Relaxed structures: Sc2In4Te3S5

Shear strain was applied to Sc2In4Te3S5 between [100] and [010]. The strain is the decrease of the right angle between them, in hundredths of a radian. Indices refer to the conventional cell of the ordered crystal (Pm). Only the atoms relaxed in the strained cells.

Sc2In4Te3S5 (Pm), relaxed in rev-vdW-DF2 (Quantum ESPRESSO):
{"group": "Pm", "cell": {"a": 6.966, "b": 4.029, "c": 14.275, "beta": 103.65}, "sites": [["In", "1a", 0.2589, 0, 0.6863], ["In", "1a", 0.7633, 0, 0.2935], ["In", "1b", 0.2652, 0.5, 0.2782], ["In", "1b", 0.8182, 0.5, 0.7253], ["S", "1a", 0.6799, 0, 0.111], ["S", "1b", 0.1859, 0.5, 0.098], ["S", "1b", 0.4279, 0.5, 0.639], ["S", "1b", 0.6284, 0.5, 0.3624], ["S", "1b", 0.761, 0.5, 0.9222], ["Sc", "1a", 0.9489, 0, 0.0107], ["Sc", "1b", 0.4896, 0.5, 0.0106], ["Te", "1a", 0.1586, 0, 0.3947], ["Te", "1a", 0.244, 0, 0.8871], ["Te", "1a", 0.8704, 0, 0.5807]]}

Sc2In4Te3S5 (Pm), +0.75% shear strain between [100] and [010], relaxed in r2SCAN+D3(BJ) (VASP):
14
Lattice="-0.015 -4.025 0 6.9427 0.0261 -0.0204 -3.4088 -0.0127 13.8656" pbc="T T T"
Sc 3.359 -2 0.136
Sc 6.553 0.017 0.129
S 0.954 -2.018 1.385
S 4.353 0.012 1.546
In 0.916 -2 3.837
In 4.313 -4.003 4.038
S 3.161 -1.987 4.943
Te -0.214 -4.01 5.424
Te 4.025 0.012 8.035
S 0.734 -2.026 8.938
In -0.592 -0.01 9.523
In 3.184 -2 10.03
Te -1.358 -4.023 12.298
S 2.131 -2.008 12.778

Sc2In4Te3S5 (Pm), +0.75% shear strain between [100] and [010], relaxed in rev-vdW-DF2 (Quantum ESPRESSO):
14
Lattice="-0.0151 -4.0291 0 6.966 0.0262 0.0014 -3.3767 -0.0127 13.8707" pbc="T T T"
Sc 3.368 -2 0.148
Sc 6.574 0.019 0.151
S 0.958 -2.02 1.36
S 4.362 0.013 1.541
In 0.901 -2.004 3.859
In 4.312 -4.008 4.072
S 3.148 -1.99 5.028
Te -0.242 -4.015 5.476
Te 4.1 0.012 8.056
S 0.813 -2.029 8.864
In -0.516 -0.011 9.52
In 3.241 -2.002 10.061
Te -1.311 -4.025 12.305
S 2.18 -2.008 12.793

Sc2In4Te3S5 (Pm), +1.5% shear strain between [100] and [010], relaxed in r2SCAN+D3(BJ) (VASP):
14
Lattice="-0.0301 -4.025 0.0001 6.9427 0.0523 -0.0204 -3.4088 -0.0254 13.8656" pbc="T T T"
Sc 3.351 -1.987 0.136
Sc 6.553 0.035 0.129
S 0.946 -2.024 1.385
S 4.353 0.024 1.546
In 0.908 -1.988 3.837
In 4.298 -3.982 4.039
S 3.153 -1.963 4.942
Te -0.23 -3.995 5.424
Te 4.027 0.026 8.034
S 0.727 -2.039 8.939
In -0.591 -0.02 9.523
In 3.178 -1.985 10.03
Te -1.373 -4.02 12.298
S 2.123 -2.003 12.778

Sc2In4Te3S5 (Pm), +1.5% shear strain between [100] and [010], relaxed in rev-vdW-DF2 (Quantum ESPRESSO):
14
Lattice="-0.0302 -4.0291 0 6.966 0.0523 0.0014 -3.3767 -0.0254 13.8707" pbc="T T T"
Sc 3.36 -1.986 0.148
Sc 6.574 0.037 0.15
S 0.95 -2.025 1.36
S 4.362 0.026 1.541
In 0.893 -1.992 3.859
In 4.297 -3.986 4.072
S 3.14 -1.965 5.027
Te -0.257 -4.001 5.476
Te 4.1 0.024 8.055
S 0.805 -2.044 8.865
In -0.516 -0.023 9.52
In 3.234 -1.989 10.061
Te -1.326 -4.022 12.305
S 2.172 -2.002 12.793

Sc2In4Te3S5 (Pm), +2.25% shear strain between [100] and [010], relaxed in r2SCAN+D3(BJ) (VASP):
14
Lattice="-0.0451 -4.025 0.0001 6.9427 0.0784 -0.0204 -3.4088 -0.038 13.8656" pbc="T T T"
Sc 3.342 -1.974 0.137
Sc 6.552 0.052 0.128
S 0.938 -2.03 1.385
S 4.353 0.036 1.546
In 0.9 -1.977 3.837
In 4.283 -3.962 4.039
S 3.145 -1.94 4.942
Te -0.246 -3.982 5.424
Te 4.029 0.04 8.034
S 0.721 -2.052 8.94
In -0.589 -0.029 9.523
In 3.172 -1.969 10.03
Te -1.389 -4.018 12.298
S 2.114 -1.998 12.778

Sc2In4Te3S5 (Pm), +2.25% shear strain between [100] and [010], relaxed in rev-vdW-DF2 (Quantum ESPRESSO):
14
Lattice="-0.0453 -4.0291 0 6.966 0.0785 0.0014 -3.3767 -0.0381 13.8707" pbc="T T T"
Sc 3.353 -1.972 0.149
Sc 6.574 0.055 0.15
S 0.943 -2.031 1.36
S 4.363 0.039 1.542
In 0.885 -1.981 3.859
In 4.282 -3.965 4.073
S 3.131 -1.941 5.027
Te -0.273 -3.988 5.476
Te 4.101 0.036 8.055
S 0.798 -2.059 8.866
In -0.516 -0.034 9.521
In 3.226 -1.975 10.06
Te -1.341 -4.019 12.306
S 2.164 -1.996 12.793
